Fe3Pt2 (P63/mmc)

This crystal was built from Mo3Pt2 (P63/mmc; itself made from Pt2Si3 by substitution) by replacing Mo by Fe.

Method
Structure relaxed by PBEsol in our DFT code. Also run on that structure: the hybrid HSE06 (our DFT code) and r2SCAN (GPAW).

Computing times, on virtual CPUs of a shared AMD EPYC server
Method | k-points | One run
PBEsol (our DFT code) | 9×9×2 | 52 s on 1 CPU
r2SCAN (GPAW) | 9×9×2 | not given
rMS-RPBEl (VASP) | 9×9×2 | not given
HSE06 (our DFT code) | 9×9×2 | 40 s on 12 CPUs
One run is the wall time to compute the 10-atom cell from scratch, at fixed geometry with those k-points, plus any analysis of its bands, orbitals and charges, which differs between methods.

A machine-learned potential finds that this structure, once disturbed, distorts and gains at least 487 meV per atom. HSE06 tends to make a metal's bands too wide and its moments too large, so a GGA is often nearer to measurement. The density of states is a broadened average over interpolated bands, and can be 20% or more from the value at the Fermi level itself. Bulk Fe3Pt2 was computed with parallel spins. At its relaxed geometry under PBEsol, the lower of two antiparallel starts ends within 15 meV per magnetic atom, so the true order is left open.

Structure
{"space_group": "P63/mmc (No. 194)", "abc_angstrom": [3.816, 3.816, 12.563], "angles": [90, 90, 120], "sites": [["Fe", "4f", 0.6667, 0.3333, 0.0561], ["Fe", "2b", 0, 0, 0.25], ["Pt", "4f", 0.3333, 0.6667, 0.1446]]}

Properties
Formation energy (eV/atom): PBEsol gives 0.428
Spin moment per atom (μB): PBEsol gives 1.98, HSE06 gives 2.25, r2SCAN gives 2.12
Volume per atom (Å³): PBEsol gives 15.85
Density of states at E_F (states/eV per atom): PBEsol gives 0.97, HSE06 gives 0.36, r2SCAN gives 0.89
Highest phonon at Γ (cm⁻¹): PBEsol gives 230

It has no band gap in PBEsol, and the states at the Fermi level are mainly Fe d. It has none in HSE06 either. The machine-learned potential SevenNet-0 has no result, as it relaxes the crystal to another structure.

Stability
At 0 K, PBEsol finds it unstable against strain. In PBEsol it is unstable against its elements.